Computed properties of Bi2InSbTe6 (Pm)

The starting structure is that of Bi2Te3 (R-3m), with 1/4 of the Bi replaced by In and 1/4 of the Bi replaced by Sb in one ordered arrangement.

VASP relaxed the cell in PBE+D3(BJ), with PBE PAW potentials (In_d, Sb, Te, Bi_d), a 450 eV cutoff, Gaussian smearing of 0.02 eV. A copy was also relaxed with the machine-learned potential MACE-MPA-0+D3(BJ).

Computing times, on virtual CPUs of a shared server
Method | k-points | One run
PBE+D3(BJ) (VASP) | 4×6×3 | 5.3 min on 1 CPU
r2SCAN+rVV10 (VASP) | 4×6×3 | 17 min on 2 CPUs
MACE-MPA-0+D3(BJ) | n/a | under 1 s on 1 CPU
One run is the wall time to compute the 10-atom cell from scratch, at fixed geometry with those k-points, plus any analysis of its bands, orbitals and charges, which differs between methods.

A review of the runs doubts the band gap from r2SCAN+rVV10 (VASP), as the k-points may have missed a band edge, or a crossing of bands.

The crystal is monoclinic (Pm). Its primitive cell in POSCAR format:
Bi2InSbTe6
1.0
7.439 0 0.0601
0 4.3383 0
-2.3996 0 9.9632
In Sb Te Bi
1 1 6 2
Direct
0.5983 0 0.7982
0.0986 0.5 0.799
0.7881 0 0.377
0.9946 0 0.9931
0.2139 0 0.6338
0.2906 0.5 0.3741
0.5049 0.5 0.9877
0.7156 0.5 0.6412
0.3983 0 0.1973
0.897 0.5 0.1985

In has 6 Te at 2.95 to 3.16 Å; Bi has 6 Te at 3.05 to 3.27 Å; Sb has 6 Te at 2.94 to 3.20 Å.

Formation energy (eV/atom): PBE+D3(BJ) gives −0.204, MACE-MPA-0+D3(BJ) gives −0.225
Volume per atom (Å³): PBE+D3(BJ) gives 32.22, MACE-MPA-0+D3(BJ) gives 32.33
Bulk modulus (GPa): MACE-MPA-0+D3(BJ) gives 35

It has no band gap in PBE+D3(BJ).

At 0 K, MACE-MPA-0+D3(BJ) finds no imaginary vibration in a supercell of 80 atoms.